Computed properties of Ni2AsSb (P-6m2)

The starting structure is that of NiAs (P6_3/mmc), with 1/2 of the As replaced by Sb in one ordered arrangement.

How was it computed?
PBE: plane-wave DFT (VASP), gave the structure
MACE-MPA-0: machine-learned potential, relaxed for itself
SCAN: meta-GGA DFT (VASP), relaxed for itself
PBE+D2: plane-wave DFT (Quantum ESPRESSO), relaxed for itself

Computing times, on virtual CPUs of a shared server
Method | k-points | One run
PBE (VASP) | 11×11×7 | not given
PBE+D2 (Quantum ESPRESSO) | 11×11×7 | 89 s on 2 CPUs
SCAN (VASP) | 11×11×7 | not given
MACE-MPA-0 | n/a | under 1 s on 1 CPU
One run is the wall time to compute the 4-atom cell from scratch, at fixed geometry with those k-points, plus any analysis of its bands, orbitals and charges, which differs between methods.

The density of states is a broadened average over interpolated bands, and can be 20% or more from the value at the Fermi level itself. The properties listed below are for a state with no moment on Ni. The Fermi velocity is from interpolated bands, which at times puts it 10 to 20% too low.

Where are the atoms?
The crystal is hexagonal (P-6m2). Its primitive cell in POSCAR format:
Ni2AsSb
1.0
3.8155 0 0
-1.9077 3.3043 0
0 0 5.1128
Ni As Sb
2 1 1
Direct
0.6667 0.3333 0.7613
0.6667 0.3333 0.2387
0 0 0
0.3333 0.6667 0.5

What does the calculation predict?
Property | PBE | MACE-MPA-0 | SCAN | PBE+D2
Formation energy (eV/atom) | −0.252 | −0.252 | −0.290 | −0.219
Volume per atom (Å³) | 16.11 | 16.16 | 15.33 | 15.63
Bulk modulus (GPa) | 122 | 118 | n/a | n/a
Density of states at E_F (states/eV per atom) | 0.56 | n/a | 0.44 | 0.52
Shear modulus (GPa) | 41 | 49 | n/a | n/a
Debye temperature from elasticity (K) | 297 | 326 | n/a | n/a
Highest phonon at Γ (cm⁻¹) | 269 | 260 | n/a | n/a
Mean Fermi velocity (10⁵ m/s) | 5.7 | n/a | 6.6 | 5.9

It has no band gap in PBE, and the states at the Fermi level are mainly Ni d.

What is known of its stability?
At 0 K, PBE finds no imaginary vibration at the zone centre.